Relaxed structures: Zn3Se2Te

In Zn3Se2Te, every Zn atom was replaced by Cd or Hg. Each began in the structure of Zn3Se2Te, and the atoms and the lattice relaxed within its symmetry.

Zn3Se2Te (P3m1), relaxed in PBEsol+U+D4 (our DFT code):
{"group": "P3m1", "cell": {"a": 4.07, "c": 9.966}, "sites": [["Se", "1b", "1/3", "2/3", 0.5912], ["Se", "1c", "2/3", "1/3", 0.9105], ["Te", "1a", 0, 0, 0.2477], ["Zn", "1a", 0, 0, 0.9861], ["Zn", "1b", "1/3", "2/3", 0.3483], ["Zn", "1c", "2/3", "1/3", 0.666]]}

Zn3Se2Te (P3m1), relaxed in optPBE-vdW (VASP):
{"group": "P3m1", "cell": {"a": 4.186, "c": 10.242}, "sites": [["Se", "1b", "1/3", "2/3", 0.5905], ["Se", "1c", "2/3", "1/3", 0.9104], ["Te", "1a", 0, 0, 0.2485], ["Zn", "1a", 0, 0, 0.9868], ["Zn", "1b", "1/3", "2/3", 0.3476], ["Zn", "1c", "2/3", "1/3", 0.6662]]}

Zn3Se2Te (P3m1), relaxed in sX-LDA (VASP):
{"group": "P3m1", "cell": {"a": 4.103, "c": 10.053}, "sites": [["Se", "1b", "1/3", "2/3", 0.5913], ["Se", "1c", "2/3", "1/3", 0.9104], ["Te", "1a", 0, 0, 0.2477], ["Zn", "1a", 0, 0, 0.9856], ["Zn", "1b", "1/3", "2/3", 0.3485], ["Zn", "1c", "2/3", "1/3", 0.6664]]}

Cd3Se2Te (P3m1), relaxed in PBEsol+U+D4 (our DFT code):
{"group": "P3m1", "cell": {"a": 4.367, "c": 10.695}, "sites": [["Cd", "1a", 0, 0, 0.9864], ["Cd", "1b", "1/3", "2/3", 0.348], ["Cd", "1c", "2/3", "1/3", 0.666], ["Se", "1b", "1/3", "2/3", 0.5918], ["Se", "1c", "2/3", "1/3", 0.9112], ["Te", "1a", 0, 0, 0.2466]]}

Cd3Se2Te (P3m1), relaxed in optPBE-vdW (VASP):
{"group": "P3m1", "cell": {"a": 4.501, "c": 11.023}, "sites": [["Cd", "1a", 0, 0, 0.9869], ["Cd", "1b", "1/3", "2/3", 0.3474], ["Cd", "1c", "2/3", "1/3", 0.6662], ["Se", "1b", "1/3", "2/3", 0.5913], ["Se", "1c", "2/3", "1/3", 0.9111], ["Te", "1a", 0, 0, 0.2472]]}

Cd3Se2Te (P3m1), relaxed in sX-LDA (VASP):
{"group": "P3m1", "cell": {"a": 4.383, "c": 10.741}, "sites": [["Cd", "1a", 0, 0, 0.9864], ["Cd", "1b", "1/3", "2/3", 0.3477], ["Cd", "1c", "2/3", "1/3", 0.6663], ["Se", "1b", "1/3", "2/3", 0.5917], ["Se", "1c", "2/3", "1/3", 0.9112], ["Te", "1a", 0, 0, 0.2468]]}

Hg3Se2Te (P3m1), relaxed in PBEsol+U+D4 (our DFT code):
{"group": "P3m1", "cell": {"a": 4.396, "c": 10.768}, "sites": [["Hg", "1a", 0, 0, 0.9882], ["Hg", "1b", "1/3", "2/3", 0.3471], ["Hg", "1c", "2/3", "1/3", 0.6655], ["Se", "1b", "1/3", "2/3", 0.5906], ["Se", "1c", "2/3", "1/3", 0.9114], ["Te", "1a", 0, 0, 0.2472]]}

Hg3Se2Te (P3m1), relaxed in optPBE-vdW (VASP):
{"group": "P3m1", "cell": {"a": 4.551, "c": 11.142}, "sites": [["Hg", "1a", 0, 0, 0.9885], ["Hg", "1b", "1/3", "2/3", 0.3465], ["Hg", "1c", "2/3", "1/3", 0.6659], ["Se", "1b", "1/3", "2/3", 0.5901], ["Se", "1c", "2/3", "1/3", 0.9113], ["Te", "1a", 0, 0, 0.2477]]}

Hg3Se2Te (P3m1), relaxed in sX-LDA (VASP):
{"group": "P3m1", "cell": {"a": 4.418, "c": 10.827}, "sites": [["Hg", "1a", 0, 0, 0.9877], ["Hg", "1b", "1/3", "2/3", 0.3471], ["Hg", "1c", "2/3", "1/3", 0.666], ["Se", "1b", "1/3", "2/3", 0.5907], ["Se", "1c", "2/3", "1/3", 0.9114], ["Te", "1a", 0, 0, 0.2471]]}
